Crystal record: SrMgSn2Al (I-4m2)

SrMgSn2Al was modelled from SrMgIn2Al (I-4m2) by replacing In by Sn.

r2SCAN: meta-GGA DFT, gave the structure
PBEsol: plane-wave DFT, relaxed for itself

Computing times, on virtual CPUs of a shared AMD EPYC server
Method | k-points | One run
r2SCAN | 8×8×8 | 51 s on 1 CPU
PBEsol | 8×8×8 | 37 s on 1 CPU
r2SCAN+SOC | 8×8×8 | 1.9 min on 1 CPU
HSE06 | 7×7×7 | 81 s on 4 CPUs
HSE12 | 7×7×7 | 63 s on 4 CPUs
One run is the wall time to compute the 5-atom cell from scratch, at fixed geometry with those k-points, plus any analysis of its bands, orbitals and charges, which differs between methods.

The plasma energy is the unscreened one, from the bands' slopes on the Fermi surface, which was sampled on a fine grid of its own, and not on the k-mesh. It is not the plasmon's energy, which is shifted by transitions between bands. Among metals that have been measured, Drude fits to optical data mostly come within 10% of such values for simple and noble metals. They are up to about 40% lower for transition metals and their compounds, and lower still for strongly correlated ones. The mean over directions is a root mean square, and can be far from the value in any one direction: here the values in the basal plane and along c differ by a factor of up to 1.8. The resistivity is only the part that phonons cause in a perfect, ordered crystal, by the Boltzmann equation with harmonic phonons and no thermal expansion. In tests, half of 74 compounds measured 1.1 to 2 times r2SCAN's value, or 1.2 to 2.1 times PBEsol's, in part from their defects. A quarter measured more, carbides often several times as much, and a few about a third less than was computed. The mean over directions is the inverse of the mean conductivity, and is near a polycrystal's value.

The crystal is tetragonal (I-4m2). Its primitive cell in JSON:
{"lattice_angstrom": [[0.0, -4.5345, 0.0], [-4.5345, 0.0, 0.0], [2.2673, -2.2673, -6.5941]], "species": ["Mg", "Al", "Sr", "Sn", "Sn"], "fractional": [[0.25, 0.25, 0.5], [0.75, 0.75, 0.5], [0.0, 0.0, 0.0], [0.3824, 0.6176, 0.2351], [0.6176, 0.3824, 0.7649]]}

Property | Method and value
Formation energy (eV/atom) | r2SCAN gives −0.376, PBEsol gives −0.360
Volume per atom (Å³) | r2SCAN gives 27.12, PBEsol gives 26.44
Resistivity from phonons at 300 K (mean over directions), in μΩ cm | r2SCAN gives 44.4, PBEsol gives 33.3
Drude plasma energy (mean over directions), in eV | r2SCAN gives 4.24, PBEsol gives 4.39

It has no band gap in r2SCAN. It has none in HSE06 or HSE12 either.

At 0 K, r2SCAN finds no imaginary vibration in a supercell of 135 atoms.